Relaxed structures: Mg3BN3

In Mg3BN3, every Mg atom was replaced by Ca or Zn. Each began in the structure of Mg3BN3, and the atoms and the lattice relaxed within its symmetry.

Ca3BN3 (P4/mmm), relaxed in AM05 (Quantum ESPRESSO):
{"group": "P4/mmm", "cell": {"a": 3.535, "c": 8.09}, "sites": [["B", "1b", 0, 0, 0.5], ["Ca", "1a", 0, 0, 0], ["Ca", "2h", 0.5, 0.5, 0.2769], ["N", "1c", 0.5, 0.5, 0], ["N", "2g", 0, 0, 0.3327]]}

Ca3BN3 (P4/mmm), relaxed in r2SCAN0 (VASP):
{"group": "P4/mmm", "cell": {"a": 3.541, "c": 8.16}, "sites": [["B", "1b", 0, 0, 0.5], ["Ca", "1a", 0, 0, 0], ["Ca", "2h", 0.5, 0.5, 0.2761], ["N", "1c", 0.5, 0.5, 0], ["N", "2g", 0, 0, 0.336]]}

Ca3BN3 (P4/mmm), relaxed in LDA (CP2K):
{"group": "P4/mmm", "cell": {"a": 3.497, "c": 7.957}, "sites": [["B", "1b", 0, 0, 0.5], ["Ca", "1a", 0, 0, 0], ["Ca", "2h", 0.5, 0.5, 0.2786], ["N", "1c", 0.5, 0.5, 0], ["N", "2g", 0, 0, 0.3306]]}

Zn3BN3 (P4/mmm), unstable to distortion according to a learned potential, relaxed in AM05 (Quantum ESPRESSO):
{"group": "P4/mmm", "cell": {"a": 3.018, "c": 7.881}, "sites": [["B", "1b", 0, 0, 0.5], ["N", "1c", 0.5, 0.5, 0], ["N", "2g", 0, 0, 0.3285], ["Zn", "1a", 0, 0, 0], ["Zn", "2h", 0.5, 0.5, 0.2541]]}

Zn3BN3 (P4/mmm), unstable to distortion according to a learned potential, relaxed in HSE06 (our DFT code):
{"group": "P4/mmm", "cell": {"a": 3.041, "c": 7.904}, "sites": [["B", "1b", 0, 0, 0.5], ["N", "1c", 0.5, 0.5, 0], ["N", "2g", 0, 0, 0.3305], ["Zn", "1a", 0, 0, 0], ["Zn", "2h", 0.5, 0.5, 0.2528]]}

Zn3BN3 (P4/mmm), unstable to distortion according to a learned potential, relaxed in LDA (CP2K):
{"group": "P4/mmm", "cell": {"a": 2.994, "c": 7.807}, "sites": [["B", "1b", 0, 0, 0.5], ["N", "1c", 0.5, 0.5, 0], ["N", "2g", 0, 0, 0.3278], ["Zn", "1a", 0, 0, 0], ["Zn", "2h", 0.5, 0.5, 0.2547]]}
